Relaxed structures: AlSb

Hydrostatic pressure was applied to AlSb. The atoms and the lattice relaxed at each pressure.

AlSb (F-43m), relaxed in PBEsol+D3 (SIESTA):
{"group": "F-43m", "cell": {"a": 6.159}, "sites": [["Al", "4a", 0, 0, 0], ["Sb", "4d", 0.25, 0.25, 0.75]]}

AlSb (F-43m), at 2 GPa, relaxed in PBEsol (VASP):
{"group": "F-43m", "cell": {"a": 6.098}, "sites": [["Al", "4a", 0, 0, 0], ["Sb", "4d", 0.25, 0.25, 0.75]]}

AlSb (F-43m), at 2 GPa, relaxed in PBEsol+D3 (SIESTA):
{"group": "F-43m", "cell": {"a": 6.092}, "sites": [["Al", "4a", 0, 0, 0], ["Sb", "4d", 0.25, 0.25, 0.75]]}

AlSb (F-43m), at 4 GPa, relaxed in PBEsol (VASP):
{"group": "F-43m", "cell": {"a": 6.037}, "sites": [["Al", "4a", 0, 0, 0], ["Sb", "4d", 0.25, 0.25, 0.75]]}

AlSb (F-43m), at 4 GPa, relaxed in PBEsol+D3 (SIESTA):
{"group": "F-43m", "cell": {"a": 6.033}, "sites": [["Al", "4a", 0, 0, 0], ["Sb", "4d", 0.25, 0.25, 0.75]]}

AlSb (F-43m), at 6 GPa, relaxed in PBEsol (VASP):
{"group": "F-43m", "cell": {"a": 5.984}, "sites": [["Al", "4a", 0, 0, 0], ["Sb", "4d", 0.25, 0.25, 0.75]]}

AlSb (F-43m), at 6 GPa, relaxed in LDA (Quantum ESPRESSO):
{"group": "F-43m", "cell": {"a": 5.93}, "sites": [["Al", "4a", 0, 0, 0], ["Sb", "4d", 0.25, 0.25, 0.75]]}

AlSb (F-43m), at 6 GPa, relaxed in PBEsol+D3 (SIESTA):
{"group": "F-43m", "cell": {"a": 5.981}, "sites": [["Al", "4a", 0, 0, 0], ["Sb", "4d", 0.25, 0.25, 0.75]]}
